Relaxed structures: Sn4S7Se

One point defect at a time was put into Sn4S7Se: Se-on-S antisite (site 3 of 3); Sn vacancy (next to 6 S); Se-on-Sn antisite (next to 6 S). The perfect cell has 24 atoms. Its lattice was held, and the atoms relaxed.

A neutral Se-on-S antisite (site 3 of 3) in Sn4S7Se (R3m), 24-atom cell, relaxed in LDA (VASP):
24
Lattice="-7.3245 0 0 3.6623 -6.3432 0 3.6623 -2.1144 11.8165" pbc="T T T"
Sn -3.662 -2.114 0.748
Se 3.658 -6.345 2.069
S 0.002 -6.376 2.219
S -1.859 -3.154 2.219
S 1.848 -3.162 2.228
Sn -3.669 -4.214 3.685
Sn -5.483 -1.07 3.685
Sn -1.844 -1.064 3.694
S 1.863 -5.308 5.168
Se -1.732 -5.229 5.221
S -3.671 -2.119 5.154
S -0.003 -2.076 5.168
Sn 3.651 -6.35 6.678
Se -0.003 -4.231 7.998
S 1.849 -7.39 8.155
S 5.458 -7.4 8.163
S 3.645 -4.26 8.163
Sn -1.849 -5.297 9.614
Sn 1.834 -5.295 9.623
Sn -0.006 -2.108 9.623
S -0.009 -6.314 11.085
S 3.656 -6.347 11.088
S -1.811 -3.194 11.085
S 1.8 -3.189 11.085

A neutral Sn vacancy (next to 6 S) in Sn4S7Se (R3m), 24-atom cell, spin-polarized, relaxed in LDA (VASP):
{"group": "R3m", "cell": {"a": 7.325, "c": 35.449}, "sites": [["S", "3a", 0, 0, 0.3113], ["S", "3a", 0, 0, 0.8151], ["S", "9b", 0.0043, 0.5021, 0.8141], ["S", "9b", 0.0087, 0.5044, 0.311], ["S", "9b", 0.1675, 0.335, 0.8949], ["S", "9b", 0.1707, 0.3413, 0.398], ["Se", "3a", 0, 0, 0.06], ["Se", "3a", 0, 0, 0.5557], ["Sn", "3a", 0, 0, 0.6879], ["Sn", "9b", 0.0006, 0.5003, 0.4409], ["Sn", "9b", 0.0067, 0.5034, 0.9351]]}

A neutral Se-on-Sn antisite (next to 6 S) in Sn4S7Se (R3m), 24-atom cell, relaxed in LDA (VASP):
{"group": "R3m", "cell": {"a": 7.325, "c": 35.449}, "sites": [["S", "3a", 0, 0, 0.3116], ["S", "3a", 0, 0, 0.8131], ["S", "9b", 0.0052, 0.5026, 0.3121], ["S", "9b", 0.0071, 0.5036, 0.8139], ["S", "9b", 0.1689, 0.3378, 0.3972], ["S", "9b", 0.17, 0.34, 0.8951], ["Se", "3a", 0, 0, 0.0595], ["Se", "3a", 0, 0, 0.188], ["Se", "3a", 0, 0, 0.5582], ["Sn", "3a", 0, 0, 0.688], ["Sn", "9b", 0.0014, 0.5007, 0.4387], ["Sn", "9b", 0.0015, 0.5008, 0.9369]]}
